Relaxed structures: SrMgIn2Al

In SrMgIn2Al, every In atom was replaced by Ga or Sn. Each began in the structure of SrMgIn2Al, and the atoms and the lattice relaxed within its symmetry.

SrMgIn2Al (I-4m2), relaxed in PBEsol+D3(BJ) (GPAW):
{"group": "I-4m2", "cell": {"a": 4.483, "c": 12.171}, "sites": [["Al", "2d", 0, 0.5, 0.75], ["In", "4e", 0, 0, 0.3868], ["Mg", "2c", 0, 0.5, 0.25], ["Sr", "2a", 0, 0, 0]]}

SrMgGa2Al (I-4m2), relaxed in PBEsol (our DFT code):
{"group": "I-4m2", "cell": {"a": 4.365, "c": 11.413}, "sites": [["Al", "2d", 0, 0.5, 0.75], ["Ga", "4e", 0, 0, 0.3897], ["Mg", "2c", 0, 0.5, 0.25], ["Sr", "2a", 0, 0, 0]]}

SrMgGa2Al (I-4m2), relaxed in PBEsol+D3(BJ) (GPAW):
{"group": "I-4m2", "cell": {"a": 4.311, "c": 11.336}, "sites": [["Al", "2d", 0, 0.5, 0.75], ["Ga", "4e", 0, 0, 0.3899], ["Mg", "2c", 0, 0.5, 0.25], ["Sr", "2a", 0, 0, 0]]}

SrMgSn2Al (I-4m2), relaxed in PBEsol+D3(BJ) (GPAW):
{"group": "I-4m2", "cell": {"a": 4.443, "c": 12.786}, "sites": [["Al", "2d", 0, 0.5, 0.75], ["Mg", "2c", 0, 0.5, 0.25], ["Sn", "4e", 0, 0, 0.3852], ["Sr", "2a", 0, 0, 0]]}

SrMgSn2Al (I-4m2), relaxed in r2SCAN+SOC (our DFT code):
{"group": "I-4m2", "cell": {"a": 4.528, "c": 13.225}, "sites": [["Al", "2d", 0, 0.5, 0.75], ["Mg", "2c", 0, 0.5, 0.25], ["Sn", "4e", 0, 0, 0.3823], ["Sr", "2a", 0, 0, 0]]}
